Crystal record: Ta6InBi (Pm-3)

Ta6InBi was built from Ti6InBi (Pm-3) by replacing Ti by Ta.

The geometry is from r2SCAN (VASP, 450 eV cutoff) under symmetry constraints. Single-point runs followed with the hybrid HSE06 (VASP). Values from PBEsol (VASP) and the machine-learned potential PET-MAD-S 1.6 follow a separate relaxation.

Computing times, on virtual CPUs of a shared AMD EPYC server
Method | k-points | One run
r2SCAN (VASP) | 7×7×7 | 2.8 min on 1 CPU
PBEsol (VASP) | 7×7×7 | 78 s on 1 CPU
r2SCAN+rVV10 (VASP) | 7×7×7 | 7.1 min on 1 CPU
v2-sregTM (VASP) | 7×7×7 | 2.7 min on 1 CPU
HSE12s (VASP) | 6×6×6 | 18 min on 16 CPUs
HSE06 (VASP) | 6×6×6 | 21 min on 16 CPUs
PET-MAD-S 1.6 | n/a | under 1 s on 1 CPU
One run is the wall time to compute the 8-atom cell from scratch, at fixed geometry with those k-points, plus any analysis of its bands, orbitals and charges, which differs between methods. HSE12s (VASP) takes its exact exchange from every second k-point along each axis. HSE06 (VASP) takes its exact exchange from every second k-point along each axis.

r2SCAN: This metal's shear constants change too much with the k-mesh or smearing to give. HSE06 tends to make a metal's bands too wide and its moments too large, so a GGA is often nearer to measurement. The density of states is a broadened average over interpolated bands, and can be 20% or more from the value at the Fermi level itself.

Property | r2SCAN | HSE06 | PBEsol | PET-MAD-S 1.6
Formation energy (eV/atom) | 0.136 | n/a | 0.150 | 0.084
Volume per atom (Å³) | 18.96 | n/a | 18.55 | 18.82
Density of states at E_F (states/eV per atom) | 1.10 | 0.66 | 1.21 | n/a
Highest phonon at Γ (cm⁻¹) | n/a | n/a | 183 | 192

It has no band gap in r2SCAN, and the states at the Fermi level are mainly Ta d. It has none in HSE12s or HSE06 either.

At 0 K, PBEsol finds it unstable against strain. In r2SCAN it is unstable against its elements.

{"space_group": "Pm-3 (No. 200)", "abc_angstrom": [5.333, 5.333, 5.333], "angles": [90, 90, 90], "sites": [["Ta", "6f", 0, 0.5, 0.2489], ["In", "1a", 0, 0, 0], ["Bi", "1b", 0.5, 0.5, 0.5]]}